Ni3CoB4 (Pm)

This crystal was derived from Fe3CoB4 (Pm; itself made from FeB by substitution) by replacing Fe by Ni.

Method
VASP relaxed the cell in PBEsol, with PBE PAW potentials (B, Co, Ni), a 520 eV cutoff, Gaussian smearing of 0.1 eV. A copy was also relaxed with the machine-learned potential PET-OMat-S.

Computing times, on virtual CPUs of a shared server
Method | k-points | One run
PBEsol (VASP) | 9×12×7 | 4 min on 1 CPU
r2SCAN (VASP) | 9×12×7 | 7.1 min on 4 CPUs
PET-OMat-S | n/a | under 1 s on 1 CPU
One run is the wall time to compute the 8-atom cell from scratch, at fixed geometry with those k-points, plus any analysis of its bands, orbitals and charges, which differs between methods.

The density of states is a broadened average over interpolated bands, and can be 20% or more from the value at the Fermi level itself. The properties listed below are for a state with no moment on Co or Ni.

Properties
Property | PBEsol | PET-OMat-S
Formation energy (eV/atom) | −0.340 | −0.267
Volume per atom (Å³) | 7.79 | 7.96
Bulk modulus (GPa) | n/a | 267
Density of states at E_F (states/eV per atom) | 0.53 | n/a

It has no band gap in PBEsol, and the states at the Fermi level are mainly Ni d and Co d.

Stability
At 0 K, PET-OMat-S finds no imaginary vibration in a supercell of 64 atoms.

Structure
data_Ni3CoB4
_symmetry_space_group_name_H-M 'Pm'
_symmetry_Int_Tables_number 6
_cell_length_a 3.901
_cell_length_b 2.962
_cell_length_c 5.391
_cell_angle_alpha 90
_cell_angle_beta 90.41
_cell_angle_gamma 90
loop_
_atom_site_label
_atom_site_fract_x
_atom_site_fract_y
_atom_site_fract_z
B1 0.8803 0.5 0.9611
B2 0.1142 0 0.0301
B3 0.3785 0 0.5355
B4 0.625 0.5 0.4723
Ni1 0.3806 0.5 0.8237
Ni2 0.6182 0 0.1812
Ni3 0.1219 0.5 0.3191
Co1 0.8813 0 0.6771